Crystal record: MnMoO4 (P4/nbm)

MnMoO4 was built from ZnMoO4 (P2/c) by replacing Zn by Ca, then replacing Ca by Mn.

VASP relaxed the cell in r2SCAN, with PBE PAW potentials (O, Mn_pv, Mo_sv), a 520 eV cutoff, Gaussian smearing of 0.1 eV. That geometry also served for the hybrid HSE06 (VASP).

Computing times, on virtual CPUs of a shared Intel Xeon server
Method | k-points | One run
r2SCAN (VASP) | 7×6×6 | not given
LAK (VASP) | 7×6×6 | not given
HSE06 (VASP) | 4×4×4 | not given
PBEsol+DMFT (w2dynamics) | 8×6×6 | 27 min on 8 CPUs
One run is the wall time to compute the 12-atom cell from scratch, at fixed geometry with those k-points, plus any analysis of its bands, orbitals and charges, which differs between methods. DMFT's k-points and times are for primitive cells, which can have fewer atoms, and one run covers its bands and all the iterations of its loop.

A machine-learned potential finds that this structure, once disturbed, distorts and gains at least 62 meV per atom. The formation energy's elemental references include antiferromagnetic fcc Mn. Bulk MnMoO4 was computed with parallel spins. At its relaxed geometry under PBEsol, one antiparallel start ends about 30 meV per magnetic atom lower, so the moment, gap and stability given are not the ground state's.

The crystal is tetragonal (P4/nbm). Its primitive cell in extended XYZ format, in Å:
12
Lattice="4.8306 0 -0.0023 0 5.2572 0 0.0026 0 5.2572" pbc="T T T"
O 1.245 0.346 0.346
O 3.588 4.911 4.909
O 3.587 0.346 2.281
O 1.246 4.911 2.974
O 1.246 2.282 2.282
O 3.587 2.975 2.973
O 3.586 2.282 0.344
O 1.247 2.975 4.91
Mn 0.002 1.314 3.943
Mn 0.001 3.943 1.314
Mo 2.417 3.943 3.942
Mo 2.416 1.314 1.313

At 0 K, the machine-learned potential PET-OMat-S finds it unstable, with imaginary vibration at the zone centre (down to 33i cm⁻¹).

Band gap (eV): r2SCAN gives 1.00, HSE06 gives 2.29
Formation energy (eV/atom): r2SCAN gives −2.120
Spin moment per atom (μB): r2SCAN gives 0.83, HSE06 gives 0.83
Volume per atom (Å³): r2SCAN gives 11.13

In r2SCAN the valence edge is mainly Mn d and O p; the conduction edge is mainly Mo d. PBEsol in the program VASP disagrees on the band gap, giving 0.23 eV. Dynamical mean-field theory (PBEsol+DMFT in w2dynamics; U = 6.8 eV and J = 0.76 eV on Mn d; U = 3.7 eV and J = 0.53 eV on Mo d; a static U of 8 eV on O p) describes the paramagnet at 600 K. Such results depend on U and J, and a gap is typically 0.6 eV off. The paramagnet is an insulator, whose states are 54% Mn and Mo d just below the gap and 71% just above. It has a gap of about 2.7 eV and unscreened d moments of up to 4.8 μB.

A sample of this composition has been made, with a cell that fits C2/m (Abrahams et al., 1965).